Relaxed structures: Rh

In pure Rh, one Rh atom in 27 was replaced by Cu, Pd or Au. All runs used one cell of 27 atoms, in which the atoms and the lattice relaxed.

Cu substituting for Rh in Rh (Fm-3m), 1 in 27, relaxed in PBEsol (VASP):
{"group": "Fm-3m", "cell": {"a": 11.325}, "sites": [["Cu", "4a", 0, 0, 0], ["Rh", "24e", 0, 0, 0.3328], ["Rh", "32f", 0.1669, 0.1669, 0.3331], ["Rh", "48h", 0, 0.1667, 0.1667]]}

Pd substituting for Rh in Rh (Fm-3m), 1 in 27, relaxed in PBEsol (VASP):
{"group": "Fm-3m", "cell": {"a": 11.35}, "sites": [["Pd", "4a", 0, 0, 0], ["Rh", "24e", 0, 0, 0.3332], ["Rh", "32f", 0.1667, 0.1667, 0.3333], ["Rh", "48h", 0, 0.1678, 0.1678]]}

Au substituting for Rh in Rh (Fm-3m), 1 in 27, relaxed in PBEsol (VASP):
{"group": "Fm-3m", "cell": {"a": 11.374}, "sites": [["Au", "4a", 0, 0, 0], ["Rh", "24e", 0, 0, 0.3333], ["Rh", "32f", 0.1667, 0.1667, 0.3333], ["Rh", "48h", 0, 0.169, 0.169]]}
